Relaxed structures: Fe5Ni7

In Fe5Ni7, a fraction x of the Fe atoms was replaced by Pd. Every composition used one cell of 12 atoms with 5 of these sites, and the atoms and the lattice relaxed.

Fe5Ni7 (Cmmm), spin-polarized, relaxed in PBEsol:
{"group": "Cmmm", "cell": {"a": 4.934, "b": 14.856, "c": 3.507}, "sites": [["Fe", "2a", 0, 0, 0], ["Fe", "4f", 0.25, 0.25, 0.5], ["Fe", "4i", 0, 0.1656, 0], ["Ni", "2b", 0, 0.5, 0], ["Ni", "4i", 0, 0.3339, 0], ["Ni", "8q", 0.2492, 0.4171, 0.5]]}

Fe4PdNi7 (Cmmm), spin-polarized, relaxed in r2SCAN:
{"group": "Cmmm", "cell": {"a": 5.119, "b": 15.366, "c": 3.483}, "sites": [["Fe", "4f", 0.25, 0.25, 0.5], ["Fe", "4i", 0, 0.1666, 0], ["Ni", "2b", 0, 0.5, 0], ["Ni", "4i", 0, 0.3361, 0], ["Ni", "8q", 0.2401, 0.4134, 0.5], ["Pd", "2a", 0, 0, 0]]}

Fe2Pd3Ni7 (Cmmm), spin-polarized, relaxed in r2SCAN:
{"group": "Cmmm", "cell": {"a": 5.203, "b": 15.643, "c": 3.54}, "sites": [["Fe", "4i", 0, 0.1613, 0], ["Ni", "2b", 0, 0.5, 0], ["Ni", "4i", 0, 0.3417, 0], ["Ni", "8q", 0.2388, 0.417, 0.5], ["Pd", "2a", 0, 0, 0], ["Pd", "4f", 0.25, 0.25, 0.5]]}

FePd4Ni7 (P2/m), spin-polarized, relaxed in r2SCAN:
{"group": "P2/m", "cell": {"a": 5.224, "b": 3.621, "c": 8.177, "beta": 107.67}, "sites": [["Fe", "1f", 0, 0.5, 0.5], ["Ni", "1d", 0.5, 0, 0], ["Ni", "2m", 0.3461, 0, 0.6814], ["Ni", "2n", 0.1901, 0.5, 0.834], ["Ni", "2n", 0.3428, 0.5, 0.1584], ["Pd", "1a", 0, 0, 0], ["Pd", "1h", 0.5, 0.5, 0.5], ["Pd", "2m", 0.15, 0, 0.3333]]}

Pd5Ni7 (Cmmm), spin-polarized, relaxed in PBEsol:
{"group": "Cmmm", "cell": {"a": 5.226, "b": 15.746, "c": 3.588}, "sites": [["Ni", "2b", 0, 0.5, 0], ["Ni", "4i", 0, 0.3421, 0], ["Ni", "8q", 0.2325, 0.4203, 0.5], ["Pd", "2a", 0, 0, 0], ["Pd", "4f", 0.25, 0.25, 0.5], ["Pd", "4i", 0, 0.1619, 0]]}
